Relaxed structures: LiZrCu4

In LiZrCu4, every Zr atom was replaced by Sc, Ti, In or Hf. Each began in the structure of LiZrCu4, and the atoms and the lattice relaxed within its symmetry.

LiZrCu4 (F-43m), relaxed in BEEF-vdW (VASP):
{"group": "F-43m", "cell": {"a": 7.034}, "sites": [["Cu", "16e", 0.1258, 0.1258, 0.6258], ["Li", "4a", 0, 0, 0], ["Zr", "4c", 0.25, 0.25, 0.25]]}

LiZrCu4 (F-43m), relaxed in BLYP (SIESTA):
{"group": "F-43m", "cell": {"a": 7.068}, "sites": [["Cu", "16e", 0.1259, 0.1259, 0.6259], ["Li", "4a", 0, 0, 0], ["Zr", "4c", 0.25, 0.25, 0.25]]}

LiScCu4 (F-43m), relaxed in PBEsol (our DFT code):
{"group": "F-43m", "cell": {"a": 6.884}, "sites": [["Cu", "16e", 0.1256, 0.1256, 0.3744], ["Li", "4a", 0, 0, 0], ["Sc", "4d", 0.25, 0.25, 0.75]]}

LiScCu4 (F-43m), relaxed in BEEF-vdW (VASP):
{"group": "F-43m", "cell": {"a": 7.053}, "sites": [["Cu", "16e", 0.1257, 0.1257, 0.3743], ["Li", "4a", 0, 0, 0], ["Sc", "4d", 0.25, 0.25, 0.75]]}

LiScCu4 (F-43m), relaxed in HSE06 (our DFT code):
{"group": "F-43m", "cell": {"a": 7.017}, "sites": [["Cu", "16e", 0.1256, 0.1256, 0.6256], ["Li", "4a", 0, 0, 0], ["Sc", "4c", 0.25, 0.25, 0.25]]}

LiTiCu4 (F-43m), relaxed in PBEsol (our DFT code):
{"group": "F-43m", "cell": {"a": 6.757}, "sites": [["Cu", "16e", 0.1253, 0.1253, 0.6253], ["Li", "4a", 0, 0, 0], ["Ti", "4c", 0.25, 0.25, 0.25]]}

LiTiCu4 (F-43m), relaxed in BEEF-vdW (VASP):
{"group": "F-43m", "cell": {"a": 6.918}, "sites": [["Cu", "16e", 0.1253, 0.1253, 0.3747], ["Li", "4a", 0, 0, 0], ["Ti", "4d", 0.25, 0.25, 0.75]]}

LiTiCu4 (F-43m), relaxed in HSE06 (our DFT code):
{"group": "F-43m", "cell": {"a": 6.856}, "sites": [["Cu", "16e", 0.1253, 0.1253, 0.6253], ["Li", "4a", 0, 0, 0], ["Ti", "4c", 0.25, 0.25, 0.25]]}

LiInCu4 (F-43m), relaxed in BEEF-vdW (VASP):
{"group": "F-43m", "cell": {"a": 7.092}, "sites": [["Cu", "16e", 0.1254, 0.1254, 0.6254], ["In", "4c", 0.25, 0.25, 0.25], ["Li", "4a", 0, 0, 0]]}

LiInCu4 (F-43m), relaxed in HSE06 (our DFT code):
{"group": "F-43m", "cell": {"a": 7.023}, "sites": [["Cu", "16e", 0.1252, 0.1252, 0.3748], ["In", "4d", 0.25, 0.25, 0.75], ["Li", "4a", 0, 0, 0]]}

LiHfCu4 (F-43m), relaxed in PBEsol (our DFT code):
{"group": "F-43m", "cell": {"a": 6.848}, "sites": [["Cu", "16e", 0.1257, 0.1257, 0.6257], ["Hf", "4c", 0.25, 0.25, 0.25], ["Li", "4a", 0, 0, 0]]}

LiHfCu4 (F-43m), relaxed in BEEF-vdW (VASP):
{"group": "F-43m", "cell": {"a": 6.995}, "sites": [["Cu", "16e", 0.1256, 0.1256, 0.6256], ["Hf", "4c", 0.25, 0.25, 0.25], ["Li", "4a", 0, 0, 0]]}

LiHfCu4 (F-43m), relaxed in HSE06 (our DFT code):
{"group": "F-43m", "cell": {"a": 6.955}, "sites": [["Cu", "16e", 0.1257, 0.1257, 0.6257], ["Hf", "4c", 0.25, 0.25, 0.25], ["Li", "4a", 0, 0, 0]]}

LiHfCu4 (F-43m), relaxed in BLYP (SIESTA):
{"group": "F-43m", "cell": {"a": 7.03}, "sites": [["Cu", "16e", 0.1257, 0.1257, 0.6257], ["Hf", "4c", 0.25, 0.25, 0.25], ["Li", "4a", 0, 0, 0]]}

LiTiCu4 (F-43m), held on the lattice of LiZrCu4, relaxed in r2SCAN (our DFT code):
{"group": "F-43m", "cell": {"a": 6.916}, "sites": [["Cu", "16e", 0.1253, 0.1253, 0.3747], ["Li", "4a", 0, 0, 0], ["Ti", "4d", 0.25, 0.25, 0.75]]}

LiTiCu4 (F-43m), held on the lattice of LiZrCu4, relaxed in PBEsol (our DFT code):
{"group": "F-43m", "cell": {"a": 6.876}, "sites": [["Cu", "16e", 0.1253, 0.1253, 0.3747], ["Li", "4a", 0, 0, 0], ["Ti", "4d", 0.25, 0.25, 0.75]]}

LiTiCu4 (F-43m), held on the lattice of LiZrCu4, relaxed in BEEF-vdW (VASP):
{"group": "F-43m", "cell": {"a": 7.034}, "sites": [["Cu", "16e", 0.1252, 0.1252, 0.6252], ["Li", "4a", 0, 0, 0], ["Ti", "4c", 0.25, 0.25, 0.25]]}

LiTiCu4 (F-43m), held on the lattice of LiZrCu4, relaxed in HSE06 (our DFT code):
{"group": "F-43m", "cell": {"a": 6.981}, "sites": [["Cu", "16e", 0.1252, 0.1252, 0.3748], ["Li", "4a", 0, 0, 0], ["Ti", "4d", 0.25, 0.25, 0.75]]}
